Relaxed structures from a DFT study of Zn on B's site in BP (F-43m)

They can include metastable forms and reference structures, such as a clean host or a free molecule. Learned potentials proposed many of the starting structures, and made any amorphous part.

A periodic cell (B26P27Zn, charge -1), relaxed in r2SCAN:
54
Lattice="-6.8043 0 6.8043 0 6.8043 6.8043 -6.8043 6.8043 0" pbc="T T T"
B -6.811 4.516 2.294
B -9.091 6.796 2.296
P -3.401 3.403 3.396
P -5.673 5.675 3.394
P -7.934 7.936 3.393
B -9.073 4.535 4.543
B -4.537 4.539 4.54
B -6.803 6.806 4.544
B -9.07 9.071 4.54
B -4.534 9.074 4.542
P -5.67 3.401 5.669
P -7.939 5.669 5.667
P -3.397 5.672 5.668
P -10.21 7.939 5.668
P -5.667 7.942 5.667
P -7.937 10.211 5.668
B -6.803 4.539 6.811
B -9.071 6.806 6.81
B -4.536 6.804 6.809
B -11.315 9.101 6.822
B -6.806 9.071 6.81
B -9.095 11.316 6.822
P -7.934 3.397 7.932
P -10.212 5.676 7.932
P -5.667 5.67 7.939
P -7.94 7.941 7.939
P -3.395 7.936 7.933
P -10.205 10.209 7.922
P -5.673 10.213 7.931
P -12.376 8.04 8.039
P -8.036 12.374 8.04
B -9.069 4.54 9.072
B -11.32 6.814 9.1
B -6.804 6.805 9.077
B -13.599 9.094 9.099
B -9.074 9.074 9.081
B -4.538 9.071 9.073
B -11.339 11.34 9.081
P -7.937 5.673 10.207
P -10.205 7.926 10.205
P -5.671 7.938 10.207
P -12.487 10.208 10.205
P -7.925 10.207 10.204
P -10.206 12.488 10.204
B -9.095 6.822 11.323
B -6.818 9.098 11.324
B -13.594 11.319 11.325
B -11.317 13.593 11.323
P -8.047 8.053 12.363
P -12.365 12.363 12.365
P -10.206 10.207 12.483
Zn -6.805 6.806 13.593
B -9.09 9.093 13.601
B -11.322 11.323 13.602

A periodic cell (B26P27Zn, charge +1), relaxed in r2SCAN:
54
Lattice="-6.8043 0 6.8043 0 6.8043 6.8043 -6.8043 6.8043 0" pbc="T T T"
B -2.286 0.012 2.289
B -4.536 2.268 2.268
B -0.01 2.29 2.29
B -6.793 4.518 2.288
B -4.516 6.795 2.29
P -3.402 3.403 3.406
P -5.668 5.672 3.422
P -7.939 7.939 3.422
B -4.534 4.534 4.543
B -6.804 6.806 4.543
B -9.074 9.077 4.543
P -5.682 3.404 5.67
P -7.94 5.67 5.673
P -3.401 5.683 5.67
P -10.206 7.928 5.67
P -5.667 7.941 5.673
P -7.925 10.207 5.67
B -4.54 2.267 6.775
B -6.808 4.538 6.806
B -2.263 4.54 6.775
B -9.073 6.801 6.806
B -4.535 6.809 6.806
B -6.799 9.073 6.806
P -7.941 3.404 7.936
P -10.207 5.668 7.936
P -5.673 5.675 7.933
P -7.935 7.936 7.933
P -3.401 7.943 7.936
P -5.667 10.206 7.935
P -10.206 10.207 7.959
P -12.373 8.043 8.104
P -8.039 12.372 8.102
B -9.072 4.537 9.072
B -4.542 4.544 9.066
B -6.804 6.805 9.068
B -9.065 9.067 9.066
P -7.934 5.673 10.205
P -10.199 7.937 10.215
P -5.673 7.937 10.205
P -12.478 10.21 10.213
P -7.934 10.205 10.212
P -10.212 12.478 10.214
B -6.796 4.514 11.307
B -9.095 6.81 11.306
B -4.512 6.801 11.306
B -11.338 9.075 11.338
B -6.813 9.097 11.306
B -9.074 11.34 11.338
P -8.06 8.067 12.37
P -12.352 12.347 12.37
P -10.206 10.207 12.488
Zn -6.799 6.809 13.556
B -9.096 9.099 13.598
B -11.315 11.316 13.598

A periodic cell (B26P27Zn, atomic moments summing to 0.7 μB), relaxed in r2SCAN:
54
Lattice="-6.8043 0 6.8043 0 6.8043 6.8043 -6.8043 6.8043 0" pbc="T T T"
B -2.282 0.01 2.293
B -4.533 2.274 2.267
B -6.796 4.524 2.291
P -3.396 3.41 3.399
P -5.665 5.679 3.407
P -7.933 7.944 3.407
B -9.068 4.543 4.537
B -4.53 4.543 4.542
B -6.799 6.812 4.542
B -9.067 9.081 4.542
P -5.672 3.408 5.667
P -7.934 5.677 5.668
P -3.394 5.686 5.667
P -10.203 7.938 5.667
P -5.663 7.947 5.668
P -7.925 10.216 5.667
B -9.088 2.298 6.794
B -4.521 2.287 6.796
B -11.313 4.521 6.793
B -6.801 4.545 6.807
B -2.272 4.532 6.796
B -9.067 6.81 6.807
B -4.53 6.814 6.807
B -6.797 9.079 6.807
P -7.933 3.407 7.931
P -10.205 5.677 7.931
P -5.666 5.68 7.933
P -7.932 7.944 7.932
P -3.393 7.947 7.932
P -10.201 10.215 7.938
P -5.665 10.217 7.931
P -12.37 8.049 8.075
P -8.031 12.381 8.074
B -6.802 2.296 9.096
B -9.065 4.546 9.071
B -4.534 4.547 9.071
B -11.315 6.809 9.096
B -6.799 6.812 9.073
B -9.064 9.076 9.071
P -7.93 5.679 10.205
P -10.198 7.938 10.207
P -5.667 7.943 10.204
P -12.477 10.215 10.206
P -7.925 10.213 10.205
P -10.204 12.489 10.207
B -9.09 6.822 11.313
B -11.334 9.08 11.341
B -6.811 9.104 11.313
B -13.592 11.323 11.314
B -11.312 13.605 11.313
P -8.051 8.068 12.363
P -12.352 12.359 12.363
P -10.201 10.214 12.482
Zn -6.799 6.811 13.566

A periodic cell (B63P64Zn, charge -1), relaxed in r2SCAN:
128
Lattice="-9.0723 0 9.0723 0 9.0723 9.0723 -9.0723 9.0723 0" pbc="T T T"
P -3.401 3.4 3.401
P -5.671 5.671 3.401
P -7.94 7.94 3.396
P -10.204 10.204 3.397
B -4.536 4.536 4.536
B -11.341 6.804 4.538
B -6.808 6.807 4.534
B -9.072 9.072 4.535
B -11.337 11.336 4.535
B -6.804 11.341 4.537
P -5.671 3.4 5.672
P -7.938 5.667 5.667
P -3.401 5.67 5.671
P -10.205 7.939 5.671
P -5.668 7.937 5.667
P -12.478 10.205 5.666
P -7.939 10.205 5.671
P -10.207 12.476 5.666
B -11.341 4.539 6.803
B -6.808 4.535 6.806
B -13.606 6.804 6.803
B -9.071 6.803 6.803
B -4.535 6.807 6.806
B -11.342 9.073 6.803
B -6.804 9.071 6.803
B -13.609 11.336 6.806
B -9.074 11.342 6.803
B -4.539 11.341 6.803
B -11.337 13.609 6.807
B -6.804 13.605 6.803
P -7.94 3.396 7.939
P -10.206 5.67 7.939
P -5.668 5.667 7.937
P -12.474 7.938 7.939
P -7.938 7.937 7.938
P -3.396 7.939 7.938
P -14.747 10.205 7.94
P -10.207 10.206 7.938
P -5.671 10.205 7.939
P -12.478 12.477 7.937
P -7.94 12.474 7.939
P -10.206 14.748 7.938
Zn -9.073 0.002 9.07
B -9.072 4.535 9.071
B -11.341 6.803 9.073
B -6.803 6.803 9.071
B -13.61 9.072 9.072
B -9.072 9.073 9.072
B -4.535 9.072 9.071
B -11.342 11.342 9.071
B -6.804 11.342 9.073
B -15.842 11.375 9.087
B -13.608 13.609 9.078
B -9.073 13.611 9.071
B -11.375 15.843 9.087
P -10.204 3.397 10.203
P -12.477 5.667 10.206
P -7.939 5.67 10.206
P -14.748 7.94 10.204
P -10.206 7.937 10.207
P -5.671 7.939 10.205
P -12.474 10.205 10.205
P -7.938 10.206 10.207
P -3.398 10.204 10.203
P -14.724 12.493 10.2
P -10.205 12.473 10.205
P -5.667 12.477 10.206
P -12.492 14.725 10.201
P -7.94 14.748 10.204
P -16.896 10.321 10.319
P -10.321 16.896 10.319
B -11.338 4.534 11.337
B -6.803 4.538 11.34
B -13.61 6.807 11.337
B -9.073 6.803 11.342
B -4.539 6.804 11.34
B -11.341 9.071 11.341
B -6.803 9.073 11.342
B -13.607 11.342 11.34
B -9.071 11.342 11.341
B -4.535 11.338 11.336
B -11.341 13.606 11.34
B -6.807 13.61 11.337
B -15.843 9.089 11.374
B -18.129 11.374 11.374
B -9.088 15.843 11.373
B -11.374 18.13 11.373
P -10.207 5.667 12.476
P -12.477 7.937 12.476
P -7.939 7.939 12.475
P -14.724 10.201 12.491
P -10.205 10.205 12.474
P -5.667 10.206 12.477
P -17.016 12.492 12.491
P -12.474 12.473 12.472
P -7.937 12.477 12.477
P -14.743 14.743 12.472
P -10.202 14.725 12.491
P -12.492 17.016 12.49
B -11.338 6.807 13.609
B -6.803 6.803 13.605
B -13.609 9.078 13.607
B -9.073 9.072 13.61
B -11.341 11.342 13.605
B -6.807 11.337 13.609
B -18.138 13.609 13.608
B -13.609 13.608 13.608
B -9.078 13.61 13.606
B -13.609 18.137 13.607
P -10.206 7.939 14.748
P -12.493 10.202 14.722
P -7.939 10.205 14.747
P -14.744 12.472 14.743
P -10.201 12.493 14.723
P -17.015 14.725 14.724
P -12.473 14.744 14.743
P -14.726 17.016 14.724
B -11.376 9.089 15.841
B -9.089 11.376 15.841
B -18.129 15.843 15.842
B -15.842 18.13 15.842
P -10.321 10.321 16.895
P -16.896 16.897 16.895
P -12.493 12.493 17.015
P -14.726 14.725 17.014
B -11.375 11.375 18.128
B -13.61 13.61 18.137
B -15.843 15.843 18.128

A periodic cell (B63P64Zn, atomic moments summing to 0.7 μB), relaxed in r2SCAN:
128
Lattice="-9.0723 0 9.0723 0 9.0723 9.0723 -9.0723 9.0723 0" pbc="T T T"
P -3.401 3.402 3.402
P -5.671 5.671 3.401
P -7.938 7.94 3.405
P -10.207 10.207 3.405
B -9.069 4.537 4.534
B -4.536 4.536 4.535
B -11.34 6.806 4.534
B -6.805 6.804 4.536
B -9.073 9.073 4.534
B -4.536 9.069 4.535
B -11.34 11.34 4.537
P -5.672 3.401 5.672
P -7.94 5.672 5.671
P -3.401 5.672 5.67
P -10.206 7.939 5.67
P -5.671 7.939 5.671
P -12.476 10.204 5.67
P -7.939 10.207 5.67
P -10.206 12.475 5.671
B -6.806 4.537 6.804
B -2.266 4.537 6.805
B -9.073 6.805 6.805
B -4.537 6.804 6.804
B -11.34 9.071 6.804
B -6.805 9.074 6.803
B -13.608 11.339 6.804
B -9.071 11.34 6.803
P -7.94 3.403 7.939
P -10.207 5.669 7.938
P -5.673 5.673 7.939
P -12.476 7.938 7.937
P -7.939 7.941 7.938
P -3.406 7.941 7.938
P -14.745 10.202 7.937
P -10.207 10.208 7.937
P -5.67 10.207 7.938
P -12.473 12.473 7.938
P -7.938 12.476 7.937
P -10.201 14.744 7.936
B -9.072 4.536 9.072
B -4.535 4.537 9.066
B -11.34 6.804 9.069
B -6.807 6.806 9.072
B -13.607 9.072 9.07
B -9.073 9.073 9.072
B -4.537 9.073 9.072
B -11.34 11.339 9.072
B -6.804 11.34 9.069
B -15.847 11.366 9.075
B -9.072 13.607 9.07
B -11.364 15.851 9.072
P -10.207 3.405 10.206
P -12.476 5.671 10.203
P -7.939 5.67 10.206
P -14.743 7.938 10.201
P -10.208 7.939 10.205
P -5.672 7.939 10.206
P -12.475 10.206 10.205
P -7.938 10.209 10.206
P -3.407 10.207 10.206
P -14.725 12.492 10.205
P -10.206 12.474 10.205
P -5.672 12.475 10.205
P -12.492 14.727 10.206
P -7.937 14.743 10.2
P -16.901 10.33 10.335
P -10.334 16.904 10.332
B -11.34 4.538 11.338
B -6.805 4.535 11.339
B -13.608 6.805 11.337
B -9.072 6.805 11.338
B -4.535 6.806 11.339
B -11.34 9.073 11.338
B -6.806 9.072 11.339
B -13.608 11.339 11.339
B -9.074 11.339 11.339
B -4.538 11.341 11.339
B -11.339 13.608 11.338
B -6.805 13.609 11.337
B -15.844 9.078 11.368
B -18.136 11.376 11.375
B -9.074 15.852 11.361
B -11.374 18.138 11.373
P -10.206 5.67 12.474
P -12.474 7.939 12.472
P -7.938 7.937 12.474
P -14.725 10.203 12.493
P -10.208 10.207 12.474
P -5.671 10.205 12.474
P -17.019 12.497 12.497
P -12.475 12.475 12.472
P -7.939 12.473 12.472
P -14.743 14.742 12.471
P -10.207 14.728 12.489
P -12.497 17.018 12.496
B -9.071 4.537 13.608
B -11.338 6.805 13.606
B -6.8 6.801 13.602
B -9.072 9.072 13.604
B -4.536 9.072 13.607
B -15.877 11.34 13.606
B -11.342 11.341 13.605
B -6.805 11.339 13.607
B -13.608 13.607 13.605
P -10.202 7.939 14.741
P -12.494 10.203 14.723
P -7.938 10.201 14.743
P -14.745 12.472 14.742
P -10.207 12.491 14.725
P -17.014 14.724 14.722
P -12.473 14.743 14.741
P -14.722 17.013 14.721
B -11.371 9.077 15.842
B -9.076 11.366 15.846
B -18.13 15.837 15.834
B -15.835 18.131 15.833
B -13.608 11.341 15.874
B -15.873 13.604 15.872
B -11.342 13.609 15.875
B -13.604 15.874 15.871
P -10.339 10.33 16.899
P -16.89 16.888 16.888
P -12.497 12.496 17.017
P -14.724 14.724 17.012
B -11.377 11.376 18.135
B -13.61 13.609 18.14
B -15.837 15.837 18.128
Zn -18.126 18.138 18.124

A periodic cell (B26P27Zn, charge +1), relaxed in HSE06:
54
Lattice="-6.8043 0 6.8043 0 6.8043 6.8043 -6.8043 6.8043 0" pbc="T T T"
B -2.288 0.016 2.291
B -4.536 2.268 2.269
B -0.013 2.293 2.292
B -6.79 4.514 2.291
B -4.514 6.791 2.292
P -3.402 3.403 3.403
P -5.669 5.672 3.425
P -7.938 7.939 3.425
B -2.271 2.273 4.544
B -9.073 4.537 4.536
B -4.532 4.533 4.544
B -6.804 6.805 4.546
P -5.685 3.407 5.668
P -7.94 5.67 5.673
P -3.403 5.686 5.668
P -10.204 7.924 5.668
P -5.667 7.941 5.673
P -7.922 10.204 5.667
B -4.542 2.265 6.767
B -6.808 4.54 6.806
B -2.261 4.542 6.767
B -9.071 6.802 6.807
B -4.536 6.809 6.807
B -6.799 9.071 6.807
P -7.941 3.407 7.932
P -10.204 5.667 7.932
P -5.674 5.676 7.932
P -7.934 7.935 7.932
P -3.403 7.944 7.932
P -5.666 10.204 7.932
P -10.206 10.207 7.967
P -12.359 8.058 8.126
P -8.053 12.357 8.125
B -9.071 4.538 9.073
B -4.544 4.546 9.066
B -6.804 6.805 9.069
B -9.063 9.065 9.067
P -7.933 5.675 10.203
P -10.201 7.939 10.214
P -5.674 7.936 10.203
P -12.476 10.209 10.212
P -7.935 10.206 10.213
P -10.211 12.476 10.214
B -6.795 4.511 11.303
B -9.097 6.81 11.304
B -4.511 6.801 11.304
B -11.339 9.074 11.34
B -6.812 9.099 11.304
P -8.066 8.074 12.361
P -12.346 12.34 12.361
P -10.206 10.208 12.487
Zn -6.802 6.807 13.548
B -9.098 9.101 13.598
B -11.314 11.314 13.598

A periodic cell (B26P27Zn, net moment 1 μB), relaxed in HSE06:
54
Lattice="-6.8043 0 6.8043 0 6.8043 6.8043 -6.8043 6.8043 0" pbc="T T T"
B -2.285 0.013 2.296
B -4.532 2.273 2.269
B -6.794 4.519 2.296
P -3.397 3.41 3.398
P -5.665 5.678 3.409
P -7.932 7.945 3.408
B -2.264 2.277 4.542
B -9.067 4.543 4.539
B -4.529 4.542 4.542
B -6.799 6.812 4.544
P -5.674 3.411 5.665
P -7.934 5.677 5.668
P -3.395 5.687 5.664
P -10.202 7.936 5.665
P -5.663 7.947 5.668
P -7.923 10.213 5.664
B -9.09 2.301 6.794
B -4.522 2.287 6.79
B -11.312 4.518 6.794
B -6.801 4.545 6.807
B -2.271 4.532 6.791
B -9.067 6.81 6.808
B -4.531 6.813 6.807
B -6.797 9.078 6.808
P -7.934 3.409 7.93
P -10.204 5.676 7.93
P -5.666 5.68 7.932
P -7.931 7.944 7.932
P -3.394 7.947 7.929
P -10.201 10.214 7.943
P -5.663 10.214 7.93
P -12.36 8.058 8.09
P -8.042 12.37 8.091
B -6.803 2.299 9.099
B -9.066 4.545 9.073
B -4.535 4.548 9.072
B -11.313 6.807 9.1
B -6.798 6.812 9.072
B -9.062 9.076 9.072
P -7.93 5.681 10.202
P -10.199 7.939 10.205
P -5.668 7.944 10.203
P -12.477 10.215 10.205
P -7.926 10.213 10.205
P -10.203 12.489 10.205
B -9.092 6.823 11.31
B -11.335 9.081 11.343
B -6.81 9.106 11.311
B -13.591 11.323 11.311
B -11.31 13.605 11.31
P -8.057 8.075 12.355
P -12.345 12.354 12.355
P -10.201 10.214 12.481
Zn -6.799 6.812 13.563

A periodic cell (B26P27Zn, charge -1), relaxed in HSE06:
54
Lattice="-6.8043 0 6.8043 0 6.8043 6.8043 -6.8043 6.8043 0" pbc="T T T"
P -3.403 3.403 3.397
P -5.671 5.673 3.391
P -7.937 7.937 3.392
B -9.07 4.539 4.544
B -4.537 4.541 4.543
B -6.804 6.805 4.538
B -9.07 9.072 4.542
B -4.537 9.073 4.545
P -5.67 3.398 5.668
P -7.936 5.674 5.67
P -3.394 5.673 5.668
P -10.212 7.939 5.668
P -5.672 7.937 5.669
P -7.937 10.213 5.669
B -6.803 4.535 6.809
B -9.075 6.806 6.81
B -4.533 6.805 6.81
B -11.314 9.101 6.822
B -6.803 9.076 6.81
B -9.099 11.313 6.824
P -7.935 3.397 7.934
P -10.215 5.673 7.933
P -5.671 5.672 7.935
P -7.937 7.939 7.934
P -3.393 7.937 7.933
P -10.206 10.206 7.922
P -5.672 10.216 7.935
P -12.369 8.047 8.044
P -8.042 12.369 8.042
B -9.069 4.541 9.074
B -11.318 6.817 9.101
B -6.803 6.806 9.078
B -13.598 9.095 9.1
B -9.07 9.072 9.078
B -4.539 9.069 9.073
B -11.339 11.343 9.078
B -6.815 11.32 9.1
B -9.093 13.598 9.101
P -7.935 5.673 10.21
P -10.207 7.928 10.204
P -5.671 7.938 10.21
P -12.485 10.208 10.203
P -7.925 10.207 10.205
P -10.206 12.488 10.205
B -9.097 6.824 11.32
B -6.821 9.098 11.324
B -13.591 11.316 11.323
B -11.315 13.592 11.322
P -8.051 8.054 12.36
P -12.362 12.361 12.36
P -10.205 10.208 12.482
Zn -6.804 6.806 13.596
B -9.09 9.094 13.599
B -11.321 11.321 13.598

A periodic cell (B26P27Zn, charge +1), relaxed in DD-RSH-CAM:
54
Lattice="-6.8043 0 6.8043 0 6.8043 6.8043 -6.8043 6.8043 0" pbc="T T T"
B -2.287 0.015 2.291
B -4.536 2.268 2.269
B -0.012 2.291 2.291
B -6.791 4.516 2.291
B -4.515 6.792 2.291
P -3.402 3.403 3.402
P -5.669 5.672 3.422
P -7.938 7.939 3.422
B -2.27 2.273 4.544
B -4.534 4.534 4.544
B -6.804 6.805 4.545
P -5.685 3.407 5.667
P -7.94 5.67 5.671
P -3.404 5.686 5.667
P -10.204 7.925 5.667
P -5.667 7.941 5.671
P -7.923 10.204 5.666
B -4.543 2.264 6.765
B -6.808 4.54 6.807
B -2.26 4.543 6.765
B -9.071 6.802 6.807
B -4.536 6.809 6.807
B -6.8 9.071 6.807
P -7.94 3.405 7.931
P -10.206 5.668 7.931
P -5.673 5.675 7.932
P -7.934 7.935 7.932
P -3.402 7.943 7.931
P -5.667 10.205 7.931
P -10.206 10.207 7.966
P -12.352 8.064 8.126
P -8.059 12.351 8.125
B -9.071 4.538 9.073
B -4.544 4.546 9.07
B -6.804 6.805 9.07
B -9.063 9.065 9.07
P -7.933 5.674 10.202
P -10.199 7.934 10.216
P -5.674 7.937 10.202
P -12.481 10.211 10.214
P -7.931 10.204 10.214
P -10.213 12.481 10.216
B -6.795 4.514 11.307
B -9.095 6.809 11.307
B -4.513 6.801 11.307
B -11.338 9.075 11.34
B -6.812 9.097 11.307
B -9.074 11.34 11.34
P -8.069 8.077 12.359
P -12.343 12.338 12.359
P -10.206 10.207 12.49
Zn -6.803 6.806 13.55
B -9.097 9.101 13.598
B -11.314 11.314 13.598

A periodic cell (B26P27Zn, net moment 1 μB), relaxed in DD-RSH-CAM:
54
Lattice="-6.8043 0 6.8043 0 6.8043 6.8043 -6.8043 6.8043 0" pbc="T T T"
B -2.284 0.012 2.295
B -4.533 2.274 2.268
B -6.794 4.521 2.295
P -3.397 3.41 3.397
P -5.665 5.679 3.407
P -7.932 7.945 3.407
B -9.068 4.543 4.538
B -4.53 4.543 4.543
B -6.799 6.812 4.544
B -9.068 9.081 4.543
P -5.674 3.41 5.664
P -7.935 5.677 5.667
P -3.395 5.687 5.664
P -10.203 7.937 5.664
P -5.663 7.947 5.667
P -7.924 10.214 5.664
B -9.09 2.301 6.794
B -4.523 2.286 6.79
B -11.312 4.519 6.794
B -6.8 4.545 6.808
B -2.271 4.533 6.79
B -9.067 6.81 6.808
B -4.53 6.813 6.808
B -6.797 9.078 6.808
P -7.933 3.408 7.929
P -10.204 5.676 7.929
P -5.666 5.68 7.932
P -7.932 7.944 7.932
P -3.393 7.947 7.929
P -10.201 10.214 7.939
P -5.664 10.216 7.929
P -12.358 8.061 8.091
P -8.044 12.367 8.091
B -6.803 2.299 9.099
B -9.065 4.546 9.072
B -4.534 4.548 9.074
B -11.314 6.807 9.1
B -6.799 6.812 9.073
B -9.063 9.076 9.074
P -7.93 5.68 10.203
P -10.198 7.935 10.206
P -5.667 7.944 10.203
P -12.48 10.216 10.205
P -7.921 10.212 10.206
P -10.204 12.493 10.206
B -9.091 6.823 11.312
B -11.334 9.081 11.342
B -6.811 9.105 11.313
B -13.591 11.323 11.313
B -11.311 13.605 11.312
P -8.06 8.078 12.353
P -12.342 12.35 12.353
P -10.201 10.214 12.483
Zn -6.799 6.812 13.563

A periodic cell (B26P27Zn, charge -1), relaxed in DD-RSH-CAM:
54
Lattice="-6.8043 0 6.8043 0 6.8043 6.8043 -6.8043 6.8043 0" pbc="T T T"
B -6.813 4.516 2.296
B -9.093 6.796 2.297
P -3.401 3.403 3.397
P -5.673 5.675 3.393
P -7.935 7.937 3.393
B -9.072 4.536 4.542
B -4.538 4.54 4.542
B -6.804 6.806 4.543
B -9.069 9.07 4.542
B -4.535 9.075 4.542
P -5.671 3.399 5.668
P -7.938 5.671 5.667
P -3.396 5.672 5.668
P -10.212 7.938 5.668
P -5.669 7.94 5.667
P -7.937 10.212 5.668
B -6.802 4.538 6.81
B -9.072 6.807 6.81
B -4.535 6.804 6.81
B -11.314 9.101 6.823
B -6.805 9.073 6.81
B -9.097 11.314 6.823
P -7.934 3.397 7.932
P -10.213 5.675 7.932
P -5.668 5.671 7.937
P -7.939 7.94 7.938
P -3.394 7.936 7.933
P -10.206 10.208 7.916
P -5.673 10.214 7.932
P -12.366 8.05 8.048
P -8.045 12.365 8.048
B -9.068 4.541 9.072
B -11.319 6.815 9.102
B -6.804 6.805 9.078
B -13.599 9.095 9.1
B -9.073 9.075 9.081
B -4.539 9.07 9.073
B -11.338 11.34 9.081
P -7.936 5.673 10.209
P -10.206 7.923 10.204
P -5.671 7.938 10.209
P -12.49 10.208 10.204
P -7.922 10.207 10.204
P -10.206 12.492 10.204
B -9.096 6.823 11.322
B -6.82 9.098 11.323
B -13.592 11.317 11.324
B -11.316 13.592 11.322
P -8.056 8.06 12.355
P -12.356 12.355 12.355
P -10.206 10.208 12.485
Zn -6.804 6.805 13.595
B -9.091 9.094 13.6
B -11.321 11.321 13.6
